Relaxed structures: InSiS3

In InSiS3, a fraction x of the In atoms was replaced by Al. Every composition used one cell of 10 atoms with 2 of these sites, and the atoms and the lattice relaxed.

InSiS3 (P-31m), relaxed in rev-vdW-DF2 (VASP):
{"group": "P-31m", "cell": {"a": 6.234, "c": 6.495}, "sites": [["In", "2c", "1/3", "2/3", 0], ["S", "6k", 0, 0.3325, 0.2623], ["Si", "2e", 0, 0, 0.1745]]}

InSiS3 (P-31m), relaxed in LDA (GPAW):
{"group": "P-31m", "cell": {"a": 6.137, "c": 6.353}, "sites": [["In", "2c", "1/3", "2/3", 0], ["S", "6k", 0, 0.3356, 0.264], ["Si", "2e", 0, 0, 0.1768]]}

AlInSi2S6 (P312), relaxed in rev-vdW-DF2 (VASP):
{"group": "P312", "cell": {"a": 6.097, "c": 6.43}, "sites": [["Al", "1c", "1/3", "2/3", 0], ["In", "1e", "2/3", "1/3", 0], ["S", "6l", 0.0239, 0.3545, 0.2526], ["Si", "2g", 0, 0, 0.1741]]}

AlInSi2S6 (P312), relaxed in r2SCAN+D3(BJ) (VASP):
{"group": "P312", "cell": {"a": 6.066, "c": 6.456}, "sites": [["Al", "1c", "1/3", "2/3", 0], ["In", "1e", "2/3", "1/3", 0], ["S", "6l", 0.023, 0.3531, 0.2484], ["Si", "2g", 0, 0, 0.1721]]}

AlInSi2S6 (P312), relaxed in LDA (GPAW):
{"group": "P312", "cell": {"a": 6.011, "c": 6.33}, "sites": [["Al", "1c", "1/3", "2/3", 0], ["In", "1e", "2/3", "1/3", 0], ["S", "6l", 0.0234, 0.3568, 0.2535], ["Si", "2g", 0, 0, 0.1755]]}

AlSiS3 (P-31m), relaxed in rev-vdW-DF2 (VASP):
{"group": "P-31m", "cell": {"a": 5.952, "c": 6.35}, "sites": [["Al", "2c", "1/3", "2/3", 0], ["S", "6k", 0, 0.3538, 0.2444], ["Si", "2e", 0, 0, 0.1744]]}

AlSiS3 (P-31m), relaxed in r2SCAN+D3(BJ) (VASP):
{"group": "P-31m", "cell": {"a": 5.921, "c": 6.372}, "sites": [["Al", "2c", "1/3", "2/3", 0], ["S", "6k", 0, 0.3526, 0.2407], ["Si", "2e", 0, 0, 0.1725]]}

AlSiS3 (P-31m), relaxed in LDA (GPAW):
{"group": "P-31m", "cell": {"a": 5.878, "c": 6.28}, "sites": [["Al", "2c", "1/3", "2/3", 0], ["S", "6k", 0, 0.3557, 0.2448], ["Si", "2e", 0, 0, 0.1752]]}
